Tetragonal CdCuGe2P4 from first principles

CdCuGe2P4 was built from CdZnGe2P4 (I-4) by replacing Zn by Cu.

How was it computed?
Our DFT code relaxed the cell in r2SCAN, with our DFT code's soft PAW datasets, plane waves to 500 eV, Gaussian smearing of 0.1 eV. That geometry also served for HLE17 (VASP). A copy was also relaxed with the machine-learned potential PET-OMat-S.

Computing times, on virtual CPUs of a shared AMD EPYC server
Method | k-points | One run
r2SCAN (our DFT code) | 10×10×10 | 3.3 min on 1 CPU
r2SCAN (GPAW) | 10×10×10 | not given
HLE17 (VASP) | 10×10×10 | not given
TPSS (VASP) | 10×10×10 | not given
HSE06 (our DFT code) | 10×10×10 | 1.7 min on 16 CPUs
PET-OMat-S | n/a | under 1 s on 1 CPU
One run is the wall time to compute the 8-atom cell from scratch, at fixed geometry with those k-points, plus any analysis of its bands, orbitals and charges, which differs between methods.

The formation energy's elemental references include orthorhombic P. HLE17 is the meta-GGA TPSS with its exchange raised by a quarter and its correlation halved, for band gaps. The density of states is a broadened average over interpolated bands, and can be 20% or more from the value at the Fermi level itself.

Where are the atoms?
The crystal is tetragonal, I-4 (No. 82), with a = 5.525 Å, c = 10.723 Å. Its sites are P 8g (0.241, 0.229, 0.3655); Cu 2d (1/2, 0, 1/4); Ge 2b (0, 0, 1/2), 2c (0, 1/2, 1/4); Cd 2a (0, 0, 0).

What does the calculation predict?
Property | Method and value
Formation energy (eV/atom) | r2SCAN gives −0.095, PET-OMat-S gives −0.063
Volume per atom (Å³) | r2SCAN gives 20.46, PET-OMat-S gives 21.01
Bulk modulus (GPa) | PET-OMat-S gives 72
Density of states at E_F (states/eV per atom) | r2SCAN gives 0.48, HLE17 gives 0.54

It has no band gap in r2SCAN. It has none in HSE06 either.

What is known of its stability?
At 0 K, PET-OMat-S finds no imaginary vibration in a supercell of 64 atoms.